Magnetic moments of Y2MnNiO6 (P21/c)

The starting structure is Materials Project mp-19192.

VASP relaxed the atoms and the lattice in PBE+U, with PBE PAW potentials (O, Mn_pv, Ni_pv, Y_sv), a 520 eV cutoff, Gaussian smearing of 0.05 eV, U = 3.9 eV on Mn d, U = 6.2 eV on Ni d and 5×4×3 k-points along the computed cell's own vectors. r2SCAN was run once at that geometry, with no U, from the same starting spins. The spins are collinear and spin–orbit coupling is left out, so no moment has an orbital part. An atom's moment is the part within a sphere round it, so the atoms' moments needn't add up to the cell's. In a test, such moments on V to Ni lay typically 0.2 to 0.4 μB from measured ordered moments. In a test, a search of spin orders like the one below ended with antiparallel spins for three in four known antiferromagnets, and with parallel ones for seven in eight ferromagnets.

Computing times, on virtual CPUs of a shared Intel Xeon server
Method | k-points | Work | Runs | Total CPU time
PBE+U (VASP) | 5×4×3 | 1 cell of 20 atoms, relaxed | 8 | 4.3 h
r2SCAN (VASP) | 5×4×3 | 1 cell of 20 atoms, fixed geometry | 1 | 54 min
A total includes any relaxation, mostly from another method's geometry, and further runs for band edges, spin states, other properties or references, whose cells and meshes can differ.

The PBE+U formation energy is against the pure elements, each relaxed by the same method but with no U on Mn or Ni. It includes the fitted corrections of Wang et al. (2021) that the Materials Project uses: −0.687 eV for each O, −1.668 eV for each Mn and −2.541 eV for each Ni. In a test on known compounds, such values lay typically 0.05 eV per atom from measured enthalpies, and over 0.18 in one case of ten. It doesn't show whether the crystal is stable against other compounds.

The crystal is monoclinic, P21/c (No. 14), with a = 5.270 Å, b = 5.590 Å, c = 9.192 Å, β = 124.6°. These and the sites are of the conventional cell, and the computed one has 20 atoms.

Element | Site | Position | Spin moment in PBE+U (μB) | Spin moment in r2SCAN (μB)
O | 4e | 0.8512, 0.1874, 0.0531 | 0.00 | 0.05
O | 4e | 0.2586, 0.2073, 0.4413 | 0.00 | 0.05
O | 4e | 0.6320, 0.0386, 0.2419 | 0.00 | 0.05
Mn | 2b | 1/2, 0, 0 | 3.17 | 2.98
Ni | 2c | 0, 0, 1/2 | 1.75 | 1.61
Y | 4e | 0.2293, 0.9292, 0.2485 | 0.02 | 0.01

Net spin moment of the 20-atom cell: PBE+U gives 10.00 μB, r2SCAN gives 10.00 μB
Formation energy: PBE+U gives −2.865 eV/atom
Volume: PBE+U gives 11.15 Å³ per atom

In PBE+U the state given has parallel spins, and a gap at the computed k-points. Its spins started with sizes of 5 μB on Mn and 1 μB on Ni. The crystal was first relaxed from a start with parallel spins, and two other patterns of signs were then tried at that geometry. The first state is the one given. The nearest other had antiparallel spins that cancel, and lay 16 meV per atom of Mn or Ni above it. An order that wasn't tried may lie lower. The relaxation kept the symmetry of the atoms and their starting spins. Any distortions of under 0.02 Å were then averaged out.

The measured magnetic order is ferromagnetic at 10 K (Nhalil et al., 2015). The measured saturation moment per atom is 0.497 μB at 5 K (Nasir et al., 2018; it includes the orbital moment), while PBE+U gives 0.50 μB. The measured ordered moment of Ni is 1.77 μB at 10 K (Nhalil et al., 2016; it includes the orbital moment). The measured ordered moment of Mn is 3.12 μB at 10 K (Nhalil et al., 2016; it includes the orbital moment).